Relaxed structures: PbCd2SeTe2

A uniaxial stress strained PbCd2SeTe2 along [010]. Positive strain is tensile. Indices refer to the conventional cell of the ordered crystal (Cm). The atoms and the rest of the lattice relaxed, so that the only stress is the imposed one.

PbCd2SeTe2 (Cm), relaxed in LDA (VASP):
{"group": "Cm", "cell": {"a": 14.915, "b": 4.45, "c": 6.591, "beta": 110.26}, "sites": [["Cd", "2a", 0.0079, 0, 0.0004], ["Cd", "2a", 0.1564, 0.5, 0.6632], ["Pb", "2a", 0.3478, 0, 0.3569], ["Se", "2a", 0.0121, 0.5, 0.795], ["Te", "2a", 0.1522, 0, 0.4061], ["Te", "2a", 0.3236, 0.5, 0.0285]]}

PbCd2SeTe2 (Cm), -1.5% uniaxial strain along [010], relaxed in r2SCAN (our DFT code):
{"group": "Cm", "cell": {"a": 15.469, "b": 4.471, "c": 6.7, "beta": 110.43}, "sites": [["Cd", "2a", 0.0077, 0, 0.9989], ["Cd", "2a", 0.157, 0.5, 0.6685], ["Pb", "2a", 0.344, 0, 0.3569], ["Se", "2a", 0.0139, 0.5, 0.7916], ["Te", "2a", 0.1516, 0, 0.4043], ["Te", "2a", 0.3258, 0.5, 0.0298]]}

PbCd2SeTe2 (Cm), -1.5% uniaxial strain along [010], relaxed in PBEsol (our DFT code):
{"group": "Cm", "cell": {"a": 15.296, "b": 4.427, "c": 6.65, "beta": 110.69}, "sites": [["Cd", "2a", 0.0076, 0, 0.9998], ["Cd", "2a", 0.1569, 0.5, 0.6679], ["Pb", "2a", 0.3447, 0, 0.3577], ["Se", "2a", 0.013, 0.5, 0.7903], ["Te", "2a", 0.1519, 0, 0.4048], ["Te", "2a", 0.3258, 0.5, 0.0295]]}

PbCd2SeTe2 (Cm), -1.5% uniaxial strain along [010], relaxed in LDA (VASP):
{"group": "Cm", "cell": {"a": 14.981, "b": 4.384, "c": 6.64, "beta": 110.45}, "sites": [["Cd", "2a", 0.0079, 0, 0.0017], ["Cd", "2a", 0.1567, 0.5, 0.6656], ["Pb", "2a", 0.3471, 0, 0.3579], ["Se", "2a", 0.0123, 0.5, 0.7925], ["Te", "2a", 0.1519, 0, 0.4045], ["Te", "2a", 0.324, 0.5, 0.0279]]}

PbCd2SeTe2 (Cm), -0.75% uniaxial strain along [010], relaxed in r2SCAN (our DFT code):
{"group": "Cm", "cell": {"a": 15.455, "b": 4.505, "c": 6.671, "beta": 110.38}, "sites": [["Cd", "2a", 0.0076, 0, 0.998], ["Cd", "2a", 0.1569, 0.5, 0.6676], ["Pb", "2a", 0.3442, 0, 0.3567], ["Se", "2a", 0.0139, 0.5, 0.7926], ["Te", "2a", 0.1516, 0, 0.405], ["Te", "2a", 0.3258, 0.5, 0.0301]]}

PbCd2SeTe2 (Cm), -0.75% uniaxial strain along [010], relaxed in PBEsol (our DFT code):
{"group": "Cm", "cell": {"a": 15.274, "b": 4.461, "c": 6.623, "beta": 110.62}, "sites": [["Cd", "2a", 0.0076, 0, 0.999], ["Cd", "2a", 0.1568, 0.5, 0.6669], ["Pb", "2a", 0.3449, 0, 0.3574], ["Se", "2a", 0.013, 0.5, 0.7914], ["Te", "2a", 0.152, 0, 0.4056], ["Te", "2a", 0.3257, 0.5, 0.0298]]}

PbCd2SeTe2 (Cm), -0.75% uniaxial strain along [010], relaxed in LDA (VASP):
{"group": "Cm", "cell": {"a": 14.937, "b": 4.417, "c": 6.619, "beta": 110.35}, "sites": [["Cd", "2a", 0.0079, 0, 0.0011], ["Cd", "2a", 0.1565, 0.5, 0.6643], ["Pb", "2a", 0.3476, 0, 0.3573], ["Se", "2a", 0.0121, 0.5, 0.7938], ["Te", "2a", 0.1521, 0, 0.4053], ["Te", "2a", 0.3237, 0.5, 0.0282]]}

PbCd2SeTe2 (Cm), +0.75% uniaxial strain along [010], relaxed in r2SCAN (our DFT code):
{"group": "Cm", "cell": {"a": 15.427, "b": 4.573, "c": 6.612, "beta": 110.28}, "sites": [["Cd", "2a", 0.0074, 0, 0.9962], ["Cd", "2a", 0.1567, 0.5, 0.6658], ["Pb", "2a", 0.3445, 0, 0.3564], ["Se", "2a", 0.0139, 0.5, 0.7944], ["Te", "2a", 0.1517, 0, 0.4065], ["Te", "2a", 0.3258, 0.5, 0.0307]]}

PbCd2SeTe2 (Cm), +0.75% uniaxial strain along [010], relaxed in PBEsol (our DFT code):
{"group": "Cm", "cell": {"a": 15.236, "b": 4.529, "c": 6.567, "beta": 110.5}, "sites": [["Cd", "2a", 0.0075, 0, 0.9974], ["Cd", "2a", 0.1566, 0.5, 0.665], ["Pb", "2a", 0.3453, 0, 0.3567], ["Se", "2a", 0.0129, 0.5, 0.7934], ["Te", "2a", 0.1521, 0, 0.4071], ["Te", "2a", 0.3256, 0.5, 0.0303]]}

PbCd2SeTe2 (Cm), +0.75% uniaxial strain along [010], relaxed in LDA (VASP):
{"group": "Cm", "cell": {"a": 14.918, "b": 4.484, "c": 6.555, "beta": 110.21}, "sites": [["Cd", "2a", 0.0077, 0, 0.9994], ["Cd", "2a", 0.1563, 0.5, 0.6624], ["Pb", "2a", 0.3478, 0, 0.3569], ["Se", "2a", 0.0122, 0.5, 0.7958], ["Te", "2a", 0.1522, 0, 0.4067], ["Te", "2a", 0.3237, 0.5, 0.0288]]}

PbCd2SeTe2 (Cm), +1.5% uniaxial strain along [010], relaxed in r2SCAN (our DFT code):
{"group": "Cm", "cell": {"a": 15.413, "b": 4.607, "c": 6.581, "beta": 110.23}, "sites": [["Cd", "2a", 0.0073, 0, 0.9954], ["Cd", "2a", 0.1566, 0.5, 0.6649], ["Pb", "2a", 0.3446, 0, 0.3562], ["Se", "2a", 0.0138, 0.5, 0.7953], ["Te", "2a", 0.1518, 0, 0.4072], ["Te", "2a", 0.3258, 0.5, 0.0309]]}

PbCd2SeTe2 (Cm), +1.5% uniaxial strain along [010], relaxed in PBEsol (our DFT code):
{"group": "Cm", "cell": {"a": 15.219, "b": 4.562, "c": 6.537, "beta": 110.44}, "sites": [["Cd", "2a", 0.0074, 0, 0.9966], ["Cd", "2a", 0.1564, 0.5, 0.6641], ["Pb", "2a", 0.3455, 0, 0.3564], ["Se", "2a", 0.0129, 0.5, 0.7944], ["Te", "2a", 0.1522, 0, 0.4079], ["Te", "2a", 0.3256, 0.5, 0.0306]]}

PbCd2SeTe2 (Cm), +1.5% uniaxial strain along [010], relaxed in LDA (VASP):
{"group": "Cm", "cell": {"a": 14.901, "b": 4.517, "c": 6.524, "beta": 110.13}, "sites": [["Cd", "2a", 0.0076, 0, 0.9986], ["Cd", "2a", 0.1562, 0.5, 0.6614], ["Pb", "2a", 0.348, 0, 0.3566], ["Se", "2a", 0.0122, 0.5, 0.7969], ["Te", "2a", 0.1523, 0, 0.4074], ["Te", "2a", 0.3237, 0.5, 0.0291]]}

PbCd2SeTe2 (Cm), +1.5% uniaxial strain along [010], other dimensions held, relaxed in r2SCAN (our DFT code):
{"group": "Cm", "cell": {"a": 15.435, "b": 4.607, "c": 6.644, "beta": 110.33}, "sites": [["Cd", "2a", 0.0077, 0, 0.996], ["Cd", "2a", 0.1564, 0.5, 0.6652], ["Pb", "2a", 0.3444, 0, 0.3547], ["Se", "2a", 0.0138, 0.5, 0.7954], ["Te", "2a", 0.1518, 0, 0.4076], ["Te", "2a", 0.3258, 0.5, 0.0312]]}

PbCd2SeTe2 (Cm), +1.5% uniaxial strain along [010], other dimensions held, relaxed in PBEsol (our DFT code):
{"group": "Cm", "cell": {"a": 15.264, "b": 4.562, "c": 6.593, "beta": 110.57}, "sites": [["Cd", "2a", 0.0077, 0, 0.997], ["Cd", "2a", 0.1563, 0.5, 0.6647], ["Pb", "2a", 0.3451, 0, 0.3554], ["Se", "2a", 0.0129, 0.5, 0.7939], ["Te", "2a", 0.1521, 0, 0.4082], ["Te", "2a", 0.3258, 0.5, 0.0308]]}

PbCd2SeTe2 (Cm), +1.5% uniaxial strain along [010], other dimensions held, relaxed in LDA (VASP):
{"group": "Cm", "cell": {"a": 14.878, "b": 4.517, "c": 6.603, "beta": 110.22}, "sites": [["Cd", "2a", 0.0082, 0, 0.9994], ["Cd", "2a", 0.156, 0.5, 0.6616], ["Pb", "2a", 0.3482, 0, 0.3547], ["Se", "2a", 0.0118, 0.5, 0.7969], ["Te", "2a", 0.1524, 0, 0.408], ["Te", "2a", 0.3233, 0.5, 0.0294]]}
